Relaxed structures: SrCa4Mg

In SrCa4Mg, every Ca atom was replaced by Cd, La or Eu. Each began in the structure of SrCa4Mg, and the atoms and the lattice relaxed within its symmetry.

SrCa4Mg (P4/mmm), relaxed in PBEsol (our DFT code):
{"group": "P4/mmm", "cell": {"a": 4.009, "c": 14.588}, "sites": [["Ca", "2g", 0, 0, 0.3708], ["Ca", "2h", 0.5, 0.5, 0.1951], ["Mg", "1d", 0.5, 0.5, 0.5], ["Sr", "1a", 0, 0, 0]]}

SrCa4Mg (P4/mmm), relaxed in LDA+U (VASP):
{"group": "P4/mmm", "cell": {"a": 3.96, "c": 14.083}, "sites": [["Ca", "2g", 0, 0, 0.3701], ["Ca", "2h", 0.5, 0.5, 0.1952], ["Mg", "1d", 0.5, 0.5, 0.5], ["Sr", "1a", 0, 0, 0]]}

SrCa4Mg (P4/mmm), relaxed in LDA (GPAW):
{"group": "P4/mmm", "cell": {"a": 3.92, "c": 14.424}, "sites": [["Ca", "2g", 0, 0, 0.3707], ["Ca", "2h", 0.5, 0.5, 0.1947], ["Mg", "1d", 0.5, 0.5, 0.5], ["Sr", "1a", 0, 0, 0]]}

SrCa4Mg (P4/mmm), relaxed in HSE06 (our DFT code):
{"group": "P4/mmm", "cell": {"a": 4.11, "c": 14.922}, "sites": [["Ca", "2g", 0, 0, 0.373], ["Ca", "2h", 0.5, 0.5, 0.1962], ["Mg", "1d", 0.5, 0.5, 0.5], ["Sr", "1a", 0, 0, 0]]}

SrCa4Mg (P4/mmm), relaxed in HISS (our DFT code):
{"group": "P4/mmm", "cell": {"a": 4.127, "c": 15.05}, "sites": [["Ca", "2g", 0, 0, 0.3732], ["Ca", "2h", 0.5, 0.5, 0.196], ["Mg", "1d", 0.5, 0.5, 0.5], ["Sr", "1a", 0, 0, 0]]}

SrCa4Mg (P4/mmm), relaxed in WC (SIESTA):
{"group": "P4/mmm", "cell": {"a": 3.975, "c": 14.237}, "sites": [["Ca", "2g", 0, 0, 0.3675], ["Ca", "2h", 0.5, 0.5, 0.1915], ["Mg", "1d", 0.5, 0.5, 0.5], ["Sr", "1a", 0, 0, 0]]}

SrCd4Mg (P4/mmm), relaxed in r2SCAN (our DFT code):
{"group": "P4/mmm", "cell": {"a": 3.672, "c": 10.96}, "sites": [["Cd", "2g", 0, 0, 0.3531], ["Cd", "2h", 0.5, 0.5, 0.2087], ["Mg", "1d", 0.5, 0.5, 0.5], ["Sr", "1a", 0, 0, 0]]}

SrCd4Mg (P4/mmm), relaxed in HISS (our DFT code):
{"group": "P4/mmm", "cell": {"a": 3.728, "c": 10.93}, "sites": [["Cd", "2g", 0, 0, 0.3534], ["Cd", "2h", 0.5, 0.5, 0.2108], ["Mg", "1d", 0.5, 0.5, 0.5], ["Sr", "1a", 0, 0, 0]]}

SrLa4Mg (P4/mmm), relaxed in r2SCAN (our DFT code):
{"group": "P4/mmm", "cell": {"a": 3.837, "c": 15.468}, "sites": [["La", "2g", 0, 0, 0.3591], ["La", "2h", 0.5, 0.5, 0.2002], ["Mg", "1d", 0.5, 0.5, 0.5], ["Sr", "1a", 0, 0, 0]]}

SrLa4Mg (P4/mmm), relaxed in HISS (our DFT code):
{"group": "P4/mmm", "cell": {"a": 3.92, "c": 15.571}, "sites": [["La", "2g", 0, 0, 0.364], ["La", "2h", 0.5, 0.5, 0.2001], ["Mg", "1d", 0.5, 0.5, 0.5], ["Sr", "1a", 0, 0, 0]]}

SrLa4Mg (P4/mmm), relaxed in WC (SIESTA):
{"group": "P4/mmm", "cell": {"a": 3.735, "c": 15.259}, "sites": [["La", "2g", 0, 0, 0.3564], ["La", "2h", 0.5, 0.5, 0.1948], ["Mg", "1d", 0.5, 0.5, 0.5], ["Sr", "1a", 0, 0, 0]]}

SrEu4Mg (P4/mmm), spin-polarized, relaxed in r2SCAN (our DFT code):
{"group": "P4/mmm", "cell": {"a": 4.052, "c": 15.171}, "sites": [["Eu", "2g", 0, 0, 0.3682], ["Eu", "2h", 0.5, 0.5, 0.2065], ["Mg", "1d", 0.5, 0.5, 0.5], ["Sr", "1a", 0, 0, 0]]}

SrEu4Mg (P4/mmm), spin-polarized, relaxed in HSE06 (our DFT code):
{"group": "P4/mmm", "cell": {"a": 4.162, "c": 16.304}, "sites": [["Eu", "2g", 0, 0, 0.376], ["Eu", "2h", 0.5, 0.5, 0.1916], ["Mg", "1d", 0.5, 0.5, 0.5], ["Sr", "1a", 0, 0, 0]]}

SrEu4Mg (P4/mmm), spin-polarized, relaxed in HISS (our DFT code):
{"group": "P4/mmm", "cell": {"a": 4.174, "c": 16.478}, "sites": [["Eu", "2g", 0, 0, 0.3765], ["Eu", "2h", 0.5, 0.5, 0.1914], ["Mg", "1d", 0.5, 0.5, 0.5], ["Sr", "1a", 0, 0, 0]]}

SrEu4Mg (P4/mmm), held on the lattice of SrCa4Mg, spin-polarized, relaxed in PBEsol (our DFT code):
{"group": "P4/mmm", "cell": {"a": 4.009, "c": 14.588}, "sites": [["Eu", "2g", 0, 0, 0.3681], ["Eu", "2h", 0.5, 0.5, 0.1995], ["Mg", "1d", 0.5, 0.5, 0.5], ["Sr", "1a", 0, 0, 0]]}

SrEu4Mg (P4/mmm), held on the lattice of SrCa4Mg, spin-polarized, relaxed in r2SCAN (our DFT code):
{"group": "P4/mmm", "cell": {"a": 4.041, "c": 15.182}, "sites": [["Eu", "2g", 0, 0, 0.3682], ["Eu", "2h", 0.5, 0.5, 0.2064], ["Mg", "1d", 0.5, 0.5, 0.5], ["Sr", "1a", 0, 0, 0]]}

SrEu4Mg (P4/mmm), held on the lattice of SrCa4Mg, spin-polarized, relaxed in HISS (our DFT code):
{"group": "P4/mmm", "cell": {"a": 4.129, "c": 15.032}, "sites": [["Eu", "2g", 0, 0, 0.3721], ["Eu", "2h", 0.5, 0.5, 0.1894], ["Mg", "1d", 0.5, 0.5, 0.5], ["Sr", "1a", 0, 0, 0]]}
